Relaxed structures: NbRu

The crystal structure of NbRu was changed from CsCl type to P4/mmm, Cmmm or CuPt type. The composition was held, and the atoms and the lattice relaxed within each structure's symmetry.

NbRu (Pm-3m), unstable to distortion according to a learned potential, relaxed in PBE+SOC (VASP):
{"group": "Pm-3m", "cell": {"a": 3.18}, "sites": [["Nb", "1a", 0, 0, 0], ["Ru", "1b", 0.5, 0.5, 0.5]]}

NbRu (P4/mmm), unstable to distortion according to a learned potential, relaxed in PBE+SOC (VASP):
{"group": "P4/mmm", "cell": {"a": 3.065, "c": 3.425}, "sites": [["Nb", "1a", 0, 0, 0], ["Ru", "1d", 0.5, 0.5, 0.5]]}

NbRu (P4/mmm), unstable to distortion according to a learned potential, relaxed in PBE (SIESTA):
{"group": "P4/mmm", "cell": {"a": 3.068, "c": 3.413}, "sites": [["Nb", "1a", 0, 0, 0], ["Ru", "1d", 0.5, 0.5, 0.5]]}

NbRu (Cmmm), unstable to distortion according to a learned potential, relaxed in PBE+SOC (VASP):
{"group": "Cmmm", "cell": {"a": 3.397, "b": 4.594, "c": 4.127}, "sites": [["Nb", "2a", 0, 0, 0], ["Ru", "2c", 0, 0.5, 0.5]]}

NbRu (Cmmm), unstable to distortion according to a learned potential, relaxed in PBE (SIESTA):
{"group": "Cmmm", "cell": {"a": 3.313, "b": 4.606, "c": 4.205}, "sites": [["Nb", "2a", 0, 0, 0], ["Ru", "2c", 0, 0.5, 0.5]]}

NbRu (R-3m), unstable to distortion according to a learned potential, relaxed in PBE+SOC (VASP):
{"group": "R-3m", "cell": {"a": 2.894, "c": 13.353}, "sites": [["Nb", "3a", 0, 0, 0], ["Ru", "3b", 0, 0, 0.5]]}

NbRu (R-3m), unstable to distortion according to a learned potential, relaxed in PBE (SIESTA):
{"group": "R-3m", "cell": {"a": 2.891, "c": 13.342}, "sites": [["Nb", "3a", 0, 0, 0], ["Ru", "3b", 0, 0, 0.5]]}
